Relaxed structures: Zr2Se

In Zr2Se, one Se atom in 8 was replaced by S, Cl or Te. All runs used one cell of 24 atoms, in which the atoms and the lattice relaxed.

Zr2Se (P63/mmc), relaxed in r2SCAN:
{"group": "P6_3/mmc", "cell": {"a": 3.51, "c": 12.336}, "sites": [["Se", "2b", 0, 0, 0.25], ["Zr", "4f", "1/3", "2/3", 0.5965]]}

Zr2Se (P63/mmc), relaxed in PBEsol:
{"group": "P6_3/mmc", "cell": {"a": 3.455, "c": 12.271}, "sites": [["Se", "2b", 0, 0, 0.25], ["Zr", "4f", "1/3", "2/3", 0.5969]]}

Zr2Se (P63/mmc), relaxed in r2SCAN+D3(BJ)-ATM:
{"group": "P6_3/mmc", "cell": {"a": 3.494, "c": 12.312}, "sites": [["Se", "2b", 0, 0, 0.25], ["Zr", "4f", "1/3", "2/3", 0.0964]]}

Zr2Se (P63/mmc), relaxed in HSE06:
{"group": "P6_3/mmc", "cell": {"a": 3.491, "c": 12.28}, "sites": [["Se", "2b", 0, 0, 0.25], ["Zr", "4f", "1/3", "2/3", 0.0968]]}

Zr2Se (P63/mmc), relaxed in HSE12s:
{"group": "P6_3/mmc", "cell": {"a": 3.49, "c": 12.281}, "sites": [["Se", "2b", 0, 0, 0.25], ["Zr", "4f", "1/3", "2/3", 0.5972]]}

S substituting for Se in Zr2Se (P63/mmc), 1 in 8, relaxed in r2SCAN:
{"group": "P-6m2", "cell": {"a": 7.007, "c": 12.28}, "sites": [["S", "1a", 0, 0, 0], ["Se", "1b", 0, 0, 0.5], ["Se", "3j", 0.5008, 0.0016, 0], ["Se", "3k", 0.0014, 0.5007, 0.5], ["Zr", "2h", "1/3", "2/3", 0.3441], ["Zr", "2i", "2/3", "1/3", 0.1539], ["Zr", "6n", 0.1638, 0.3275, 0.1504], ["Zr", "6n", 0.3331, 0.1666, 0.3462]]}

S substituting for Se in Zr2Se (P63/mmc), 1 in 8, relaxed in PBEsol:
{"group": "P-6m2", "cell": {"a": 6.898, "c": 12.211}, "sites": [["S", "1a", 0, 0, 0], ["Se", "1b", 0, 0, 0.5], ["Se", "3j", 0.501, 0.002, 0], ["Se", "3k", 0.0019, 0.501, 0.5], ["Zr", "2h", "1/3", "2/3", 0.3441], ["Zr", "2i", "2/3", "1/3", 0.1538], ["Zr", "6n", 0.1634, 0.3268, 0.1496], ["Zr", "6n", 0.333, 0.1665, 0.3467]]}

S substituting for Se in Zr2Se (P63/mmc), 1 in 8, relaxed in r2SCAN+D3(BJ)-ATM:
{"group": "P-6m2", "cell": {"a": 6.973, "c": 12.258}, "sites": [["S", "1a", 0, 0, 0], ["Se", "1b", 0, 0, 0.5], ["Se", "3j", 0.5008, 0.0016, 0], ["Se", "3k", 0.0015, 0.5008, 0.5], ["Zr", "2h", "1/3", "2/3", 0.344], ["Zr", "2i", "2/3", "1/3", 0.154], ["Zr", "6n", 0.1638, 0.3275, 0.1505], ["Zr", "6n", 0.3331, 0.1665, 0.3462]]}

S substituting for Se in Zr2Se (P63/mmc), 1 in 8, relaxed in HSE06:
{"group": "P-6m2", "cell": {"a": 6.968, "c": 12.226}, "sites": [["S", "1a", 0, 0, 0], ["Se", "1b", 0, 0, 0.5], ["Se", "3j", 0.5009, 0.0019, 0], ["Se", "3k", 0.0017, 0.5008, 0.5], ["Zr", "2h", "1/3", "2/3", 0.3442], ["Zr", "2i", "2/3", "1/3", 0.1538], ["Zr", "6n", 0.1638, 0.3275, 0.1501], ["Zr", "6n", 0.3331, 0.1665, 0.3466]]}

S substituting for Se in Zr2Se (P63/mmc), 1 in 8, relaxed in HSE12s:
{"group": "P-6m2", "cell": {"a": 6.967, "c": 12.227}, "sites": [["S", "1a", 0, 0, 0], ["Se", "1b", 0, 0, 0.5], ["Se", "3j", 0.5009, 0.0019, 0], ["Se", "3k", 0.0017, 0.5008, 0.5], ["Zr", "2h", "1/3", "2/3", 0.3447], ["Zr", "2i", "2/3", "1/3", 0.1534], ["Zr", "6n", 0.1637, 0.3274, 0.1496], ["Zr", "6n", 0.333, 0.1665, 0.347]]}

Cl substituting for Se in Zr2Se (P63/mmc), 1 in 8, relaxed in r2SCAN:
{"group": "P-6m2", "cell": {"a": 6.978, "c": 12.398}, "sites": [["Cl", "1a", 0, 0, 0], ["Se", "1b", 0, 0, 0.5], ["Se", "3j", 0.0007, 0.5003, 0], ["Se", "3k", 0.5003, 0.0005, 0.5], ["Zr", "2h", "1/3", "2/3", 0.3468], ["Zr", "2i", "2/3", "1/3", 0.1536], ["Zr", "6n", 0.167, 0.334, 0.1553], ["Zr", "6n", 0.3335, 0.1667, 0.3463]]}

Cl substituting for Se in Zr2Se (P63/mmc), 1 in 8, relaxed in PBEsol:
{"group": "P-6m2", "cell": {"a": 6.865, "c": 12.332}, "sites": [["Cl", "1a", 0, 0, 0], ["Se", "1b", 0, 0, 0.5], ["Se", "3j", 0.0004, 0.5002, 0], ["Se", "3k", 0.5001, 0.0001, 0.5], ["Zr", "2h", "1/3", "2/3", 0.3467], ["Zr", "2i", "2/3", "1/3", 0.1534], ["Zr", "6n", 0.1663, 0.3327, 0.1541], ["Zr", "6n", 0.3334, 0.1667, 0.3467]]}

Cl substituting for Se in Zr2Se (P63/mmc), 1 in 8, relaxed in r2SCAN+D3(BJ)-ATM:
{"group": "P-6m2", "cell": {"a": 6.945, "c": 12.37}, "sites": [["Cl", "1a", 0, 0, 0], ["Se", "1b", 0, 0, 0.5], ["Se", "3j", 0.0007, 0.5003, 0], ["Se", "3k", 0.5002, 0.0005, 0.5], ["Zr", "2h", "1/3", "2/3", 0.3467], ["Zr", "2i", "2/3", "1/3", 0.1536], ["Zr", "6n", 0.1669, 0.3338, 0.1552], ["Zr", "6n", 0.3335, 0.1667, 0.3463]]}

Cl substituting for Se in Zr2Se (P63/mmc), 1 in 8, relaxed in HSE06:
{"group": "P-6m2", "cell": {"a": 6.941, "c": 12.342}, "sites": [["Cl", "1a", 0, 0, 0], ["Se", "1b", 0, 0, 0.5], ["Se", "3j", 0.0009, 0.5004, 0], ["Se", "3k", 0.5003, 0.0007, 0.5], ["Zr", "2h", "1/3", "2/3", 0.3473], ["Zr", "2i", "2/3", "1/3", 0.1531], ["Zr", "6n", 0.1671, 0.3341, 0.155], ["Zr", "6n", 0.3335, 0.1668, 0.3465]]}

Cl substituting for Se in Zr2Se (P63/mmc), 1 in 8, relaxed in HSE12s:
{"group": "P-6m2", "cell": {"a": 6.94, "c": 12.338}, "sites": [["Cl", "1a", 0, 0, 0], ["Se", "1b", 0, 0, 0.5], ["Se", "3j", 0.0008, 0.5004, 0], ["Se", "3k", 0.5004, 0.0007, 0.5], ["Zr", "2h", "1/3", "2/3", 0.3477], ["Zr", "2i", "2/3", "1/3", 0.1526], ["Zr", "6n", 0.1671, 0.3342, 0.1545], ["Zr", "6n", 0.3335, 0.1667, 0.347]]}

Te substituting for Se in Zr2Se (P63/mmc), 1 in 8, relaxed in r2SCAN:
{"group": "P-6m2", "cell": {"a": 7.051, "c": 12.422}, "sites": [["Se", "1b", 0, 0, 0.5], ["Se", "3j", 0.0019, 0.501, 0], ["Se", "3k", 0.5011, 0.0022, 0.5], ["Te", "1a", 0, 0, 0], ["Zr", "2h", "1/3", "2/3", 0.3502], ["Zr", "2i", "2/3", "1/3", 0.1532], ["Zr", "6n", 0.1712, 0.3424, 0.158], ["Zr", "6n", 0.3336, 0.1668, 0.3471]]}

Te substituting for Se in Zr2Se (P63/mmc), 1 in 8, relaxed in PBEsol:
{"group": "P-6m2", "cell": {"a": 6.937, "c": 12.356}, "sites": [["Se", "1b", 0, 0, 0.5], ["Se", "3j", 0.0023, 0.5012, 0], ["Se", "3k", 0.5014, 0.0027, 0.5], ["Te", "1a", 0, 0, 0], ["Zr", "2h", "1/3", "2/3", 0.3509], ["Zr", "2i", "2/3", "1/3", 0.1525], ["Zr", "6n", 0.1714, 0.3429, 0.158], ["Zr", "6n", 0.3337, 0.1669, 0.3474]]}

Te substituting for Se in Zr2Se (P63/mmc), 1 in 8, relaxed in r2SCAN+D3(BJ)-ATM:
{"group": "P-6m2", "cell": {"a": 7.017, "c": 12.396}, "sites": [["Se", "1b", 0, 0, 0.5], ["Se", "3j", 0.002, 0.501, 0], ["Se", "3k", 0.5011, 0.0022, 0.5], ["Te", "1a", 0, 0, 0], ["Zr", "2h", "1/3", "2/3", 0.3501], ["Zr", "2i", "2/3", "1/3", 0.1532], ["Zr", "6n", 0.1712, 0.3423, 0.1581], ["Zr", "6n", 0.3336, 0.1668, 0.347]]}

Te substituting for Se in Zr2Se (P63/mmc), 1 in 8, relaxed in HSE06:
{"group": "P-6m2", "cell": {"a": 7.009, "c": 12.372}, "sites": [["Se", "1b", 0, 0, 0.5], ["Se", "3j", 0.0023, 0.5011, 0], ["Se", "3k", 0.5011, 0.0023, 0.5], ["Te", "1a", 0, 0, 0], ["Zr", "2h", "1/3", "2/3", 0.3505], ["Zr", "2i", "2/3", "1/3", 0.1528], ["Zr", "6n", 0.1711, 0.3421, 0.1578], ["Zr", "6n", 0.3336, 0.1668, 0.3474]]}

Te substituting for Se in Zr2Se (P63/mmc), 1 in 8, relaxed in HSE12s:
{"group": "P-6m2", "cell": {"a": 7.009, "c": 12.369}, "sites": [["Se", "1b", 0, 0, 0.5], ["Se", "3j", 0.0023, 0.5011, 0], ["Se", "3k", 0.5011, 0.0023, 0.5], ["Te", "1a", 0, 0, 0], ["Zr", "2h", "1/3", "2/3", 0.3508], ["Zr", "2i", "2/3", "1/3", 0.1524], ["Zr", "6n", 0.1711, 0.3422, 0.1574], ["Zr", "6n", 0.3337, 0.1668, 0.3478]]}
